Relaxed structures: Zr4Mn

Films of Zr4Mn were cut with (100), (110) or (101) faces. Each has the bulk's composition, and bare surfaces. The in-plane lattice was held at the bulk's, and all atoms relaxed.

The (100) surface of Zr4Mn (I4/m), 11.7 Å film, relaxed in r2SCAN:
15
Lattice="3.2746 0 0 0 7.9074 0 0 0 24.3562" pbc="T T F"
Zr 1.637 7.602 6.808
Zr 0 5.119 7.723
Zr 0 1.714 8.421
Mn 1.637 3.647 9.137
Zr 1.637 6.941 9.822
Zr 0 4.593 10.814
Zr 1.637 1.793 11.304
Mn 0 0 12.178
Zr 1.637 6.115 13.052
Zr 0 3.315 13.542
Zr 1.637 0.967 14.534
Mn 1.637 4.261 15.219
Zr 0 6.193 15.935
Zr 0 2.788 16.634
Zr 1.637 0.306 17.548

The (100) surface of Zr4Mn (I4/m), 11.7 Å film, relaxed in PBEsol:
15
Lattice="3.2286 0 0 0 7.7772 0 0 0 24.3562" pbc="T T F"
Zr 1.614 7.568 6.874
Zr 0 5.111 7.706
Zr 0 1.733 8.502
Mn 1.614 3.687 9.093
Zr 1.614 6.851 9.842
Zr 0 4.524 10.815
Zr 1.614 1.787 11.342
Mn 0 0 12.178
Zr 1.614 5.99 13.014
Zr 0 3.253 13.542
Zr 1.614 0.926 14.514
Mn 1.614 4.09 15.263
Zr 0 6.044 15.854
Zr 0 2.666 16.651
Zr 1.614 0.21 17.483

The (110) surface of Zr4Mn (I4/m), 11.0 Å film, relaxed in r2SCAN:
10
Lattice="5.8262 0.0039 0 -0.9224 3.142 0 0 0 22.3797" pbc="T T F"
Zr 4.078 2.904 6.615
Zr 2.037 0.598 7.37
Mn 5.3 1.556 8.384
Zr 2.918 2.563 9.502
Zr 0.919 0.27 10.284
Zr 4.446 1.305 12.096
Zr 1.524 2.154 12.878
Mn 0.065 0.019 13.996
Zr 3.328 0.977 15.01
Zr 0.365 1.813 15.765

The (110) surface of Zr4Mn (I4/m), 11.0 Å film, relaxed in PBEsol:
10
Lattice="5.7313 0.0001 0 -0.9094 3.0979 0 0 0 22.3797" pbc="T T F"
Zr 4.102 2.887 6.668
Zr 2.083 0.611 7.396
Mn 5.257 1.543 8.424
Zr 2.907 2.536 9.506
Zr 0.956 0.281 10.331
Zr 4.321 1.268 12.049
Zr 1.461 2.111 12.873
Mn 0.019 0.006 13.956
Zr 3.194 0.938 14.984
Zr 0.265 1.76 15.712

The (101) surface of Zr4Mn (I4/m), 8.9 Å film, relaxed in r2SCAN:
15
Lattice="5.8262 0.0011 0 -0.4612 5.8079 0 0 0 21.4515" pbc="T T F"
Zr 1.35 1.415 6.627
Zr 4.431 0.265 7.139
Mn 0.394 5.184 7.87
Zr 2.644 3.659 8.418
Zr -0.174 2.587 8.853
Zr 2.411 0.711 9.45
Zr 4.835 5.378 10.07
Mn 1.388 4.1 10.726
Zr 3.766 2.824 11.381
Zr 0.825 1.682 12.002
Zr 2.949 5.614 12.598
Zr 0.131 4.542 13.034
Mn 2.381 3.017 13.582
Zr 4.632 2.129 14.313
Zr 1.887 0.978 14.825

The (101) surface of Zr4Mn (I4/m), 8.9 Å film, relaxed in PBEsol:
15
Lattice="5.7313 0 0 -0.4547 5.7133 0 0 0 21.4515" pbc="T T F"
Zr 1.341 1.399 6.669
Zr 4.325 0.234 7.167
Mn 0.371 5.116 7.922
Zr 2.573 3.599 8.457
Zr 5.52 2.518 8.852
Zr 2.381 0.733 9.478
Zr 4.736 5.297 10.085
Mn 1.364 4.033 10.726
Zr 3.724 2.77 11.367
Zr 0.802 1.62 11.974
Zr 2.94 5.549 12.599
Zr 0.155 4.468 12.995
Mn 2.357 2.95 13.529
Zr 4.589 2.12 14.285
Zr 1.842 0.954 14.782
